Relaxed structures: BaTeO3

In BaTeO3, every Te atom was replaced by S or Se. Each began in the structure of BaTeO3, and the atoms and the lattice relaxed within its symmetry.

BaTeO3 (P21/m), relaxed in PBEsol (VASP):
{"group": "P2_1/m", "cell": {"a": 4.509, "b": 5.948, "c": 7.029, "beta": 105.96}, "sites": [["Ba", "2e", 0.3357, 0.25, 0.6847], ["O", "2e", 0.3604, 0.75, 0.8934], ["O", "4f", 0.1777, 0.0118, 0.3261], ["Te", "2e", 0.0729, 0.25, 0.143]]}
